Relaxed structures: HfSnS4

The amount of Cl in a sheet of HfSnS4 was varied, by putting it in place of one S atom (next to 2 Hf and 1 Sn) in cells of 36, 24 and 12 atoms. In each cell the atoms and the in-plane lattice relaxed.

A sheet of HfSnS4, relaxed in PBEsol (GPAW):
6
Lattice="6.3421 0 0 0 3.6121 0 0 0 15.9389" pbc="T T F"
S 2.049 0 6.508
S 5.257 1.806 6.506
Hf 6.264 0 7.969
Sn 3.093 1.806 7.969
S 4.136 0 9.43
S 0.929 1.806 9.432

Cl substituting for S (next to 2 Hf and 1 Sn) in a sheet of HfSnS4, 4.17% Cl, relaxed in PBEsol (GPAW):
36
Lattice="-6.4066 10.8112 0 -6.4066 -10.8112 0 0 0 15.9389" pbc="T T F"
S -7.519 -5.396 6.462
S -4.364 -3.602 6.49
S -7.497 -1.764 6.523
S -1.113 -1.812 6.462
S -4.383 -0.003 6.506
Cl -7.407 1.802 6.522
S -1.11 1.802 6.471
S -4.383 3.607 6.506
S -7.497 5.368 6.523
S -4.364 7.206 6.49
S -4.333 -7.276 6.556
S -10.739 0.069 6.556
Hf -6.514 -7.192 7.911
Hf -6.486 -3.633 7.932
Sn -3.274 -1.808 7.941
Hf -0.107 -0.016 7.911
Sn -3.274 5.412 7.941
Hf -6.486 7.237 7.932
Sn -3.273 -5.401 7.957
Sn -9.68 -1.807 7.957
Sn -3.277 1.802 7.951
Hf -6.42 -0.081 8.052
Hf -6.42 3.685 8.052
Sn -9.909 1.802 8.218
S -5.458 -5.416 9.389
S -8.593 -3.611 9.405
S -2.187 -3.596 9.405
S -5.449 -1.845 9.448
S -8.582 0.023 9.417
S -2.196 -0.012 9.399
S -5.454 1.802 9.424
S -8.582 3.581 9.417
S -2.196 3.616 9.399
S -5.449 5.448 9.448
S -5.458 9.02 9.389
S -5.615 -9.009 9.513

Cl substituting for S (next to 2 Hf and 1 Sn) in a sheet of HfSnS4, 6.25% Cl, relaxed in PBEsol (GPAW):
24
Lattice="-6.4444 7.1997 0 -6.4444 -7.1997 0 0 0 15.9389" pbc="T T F"
S -7.575 -5.4 6.449
S -4.376 -3.661 6.55
S -7.545 -1.747 6.498
S -4.418 -0.004 6.497
S -10.82 0.061 6.55
Cl -7.452 1.8 6.515
S -4.418 3.604 6.497
S -7.545 5.347 6.498
Hf -6.561 -3.602 7.884
Sn -9.727 -1.801 7.937
Sn -3.282 -1.799 7.937
Hf -0.117 0.002 7.884
Sn -3.306 1.8 7.946
Hf -6.45 -0.071 8.045
Hf -6.45 3.671 8.045
Sn -9.961 1.8 8.204
S -8.635 -3.596 9.389
S -5.478 -1.853 9.417
S -8.614 0.02 9.398
S -2.191 -0.004 9.389
S -5.479 1.8 9.422
S -8.614 3.58 9.398
S -5.478 5.452 9.417
S -5.642 -5.4 9.488

Cl substituting for S (next to 2 Hf and 1 Sn) in a sheet of HfSnS4, 12.5% Cl, relaxed in PBEsol (GPAW):
12
Lattice="0 -7.2252 0 6.5267 3.6126 0 0 0 15.9389" pbc="T T F"
S 2.035 -3.664 6.528
S 5.436 -1.806 6.522
S 2.035 0.052 6.528
Cl 5.494 1.806 6.452
Sn 3.206 -1.806 7.908
Hf 6.478 -3.578 7.995
Hf 6.478 -0.034 7.995
Sn 2.994 -5.419 8.119
S 4.35 -3.647 9.35
S 0.981 -1.806 9.359
S 4.35 0.034 9.35
S 0.884 -5.419 9.518
